Relaxed structures: SnO

In a sheet of SnO, a fraction x of the Sn atoms was replaced by Cu. Every composition used one cell of 8 atoms with 4 of these sites, and the atoms and the in-plane lattice relaxed.

A sheet of CuSn3O4, relaxed in PBEsol (GPAW):
8
Lattice="-3.7773 3.7773 0 -3.7773 -3.7773 0 0 0 15.3556" pbc="T T F"
Sn -5.666 0 6.602
Sn -1.889 0 6.602
O -3.777 0.014 7.781
O -5.652 1.889 7.781
O -1.903 1.889 7.781
O -3.777 3.763 7.781
Cu -3.777 -1.889 8.102
Sn -3.777 1.889 8.99

A sheet of CuSnO2, spin-polarized, relaxed in PBEsol (GPAW):
8
Lattice="-3.7664 3.7664 0 -3.8178 -3.8178 0 0 0 15.338" pbc="T T F"
Sn -1.896 -0.013 6.46
Cu -5.688 -0.039 7.389
O -1.889 -1.889 7.669
O -3.773 -0.006 7.669
O -0.02 -0.02 7.669
O -1.903 1.864 7.669
Cu -3.805 -1.922 7.949
Sn -3.779 1.87 8.878

A sheet of Cu3SnO4, relaxed in PBEsol (GPAW) (doubtful):
8
Lattice="-3.811 3.811 0 -3.811 -3.811 0 0 0 15.3204" pbc="T T F"
Sn -1.905 0 6.557
Cu -5.716 0 7.533
O -1.905 -1.892 7.759
O -3.798 0 7.759
O -0.013 0 7.759
O -1.905 1.892 7.759
Cu -3.811 -1.905 8.079
Cu -3.811 1.905 8.079
